Relaxed structures: AgGaSSe

In AgGaSSe, every Ga atom was replaced by Al, Sc or In. Each began in the structure of AgGaSSe, and the atoms and the lattice relaxed within its symmetry.

AgGaSSe (Cc), relaxed in PBEsol (VASP):
{"group": "Cc", "cell": {"a": 8.172, "b": 8.19, "c": 6.71, "beta": 126.67}, "sites": [["Ag", "4a", 0.2709, 0.355, 0.5075], ["Ga", "4a", 0.2556, 0.121, 0.0053], ["S", "4a", 0.1467, 0.1044, 0.2509], ["Se", "4a", 0.1238, 0.3676, 0.7612]]}

AgGaSSe (Cc), relaxed in LDA (SIESTA):
{"group": "Cc", "cell": {"a": 8.141, "b": 8.17, "c": 6.682, "beta": 126.78}, "sites": [["Ag", "4a", 0.2711, 0.349, 0.5082], ["Ga", "4a", 0.2561, 0.1219, 0.005], ["S", "4a", 0.1438, 0.103, 0.2477], ["Se", "4a", 0.126, 0.3707, 0.7642]]}

AgAlSSe (Cc), relaxed in PBEsol (VASP):
{"group": "Cc", "cell": {"a": 8.147, "b": 8.164, "c": 6.681, "beta": 126.69}, "sites": [["Ag", "4a", 0.271, 0.3556, 0.507], ["Al", "4a", 0.2551, 0.1204, 0.0056], ["S", "4a", 0.1495, 0.1017, 0.2514], ["Se", "4a", 0.1214, 0.3651, 0.7609]]}

AgAlSSe (Cc), relaxed in LDA (SIESTA):
{"group": "Cc", "cell": {"a": 8.107, "b": 8.131, "c": 6.647, "beta": 126.87}, "sites": [["Ag", "4a", 0.2711, 0.348, 0.5085], ["Al", "4a", 0.2558, 0.1218, 0.005], ["S", "4a", 0.1463, 0.0993, 0.2468], ["Se", "4a", 0.1237, 0.3689, 0.7647]]}

AgScSSe (Cc), relaxed in LDA (SIESTA):
{"group": "Cc", "cell": {"a": 8.012, "b": 8.103, "c": 7.074, "beta": 123.15}, "sites": [["Ag", "4a", 0.2684, 0.3381, 0.5062], ["S", "4a", 0.1323, 0.1058, 0.2444], ["Sc", "4a", 0.2596, 0.1226, 0.0057], ["Se", "4a", 0.1367, 0.3827, 0.7686]]}

AgInSSe (Cc), relaxed in LDA (SIESTA):
{"group": "Cc", "cell": {"a": 8.322, "b": 8.351, "c": 7.088, "beta": 125.48}, "sites": [["Ag", "4a", 0.2697, 0.3474, 0.5082], ["In", "4a", 0.2566, 0.1241, 0.0052], ["S", "4a", 0.1318, 0.1157, 0.2492], ["Se", "4a", 0.139, 0.3847, 0.7624]]}

AgInSSe (Cc), held on the lattice of AgGaSSe, relaxed in PBEsol (VASP):
{"group": "Cc", "cell": {"a": 8.172, "b": 8.19, "c": 6.709, "beta": 126.67}, "sites": [["Ag", "4a", 0.2637, 0.3027, 0.5242], ["In", "4a", 0.2695, 0.1374, 0.0047], ["S", "4a", 0.1121, 0.0946, 0.2157], ["Se", "4a", 0.1517, 0.4097, 0.7805]]}

AgInSSe (Cc), held on the lattice of AgGaSSe, relaxed in LDA (SIESTA):
{"group": "Cc", "cell": {"a": 8.141, "b": 8.17, "c": 6.682, "beta": 126.78}, "sites": [["Ag", "4a", 0.2659, 0.2945, 0.5289], ["In", "4a", 0.2697, 0.1398, 0.004], ["S", "4a", 0.1086, 0.0917, 0.2106], ["Se", "4a", 0.1527, 0.4141, 0.7815]]}
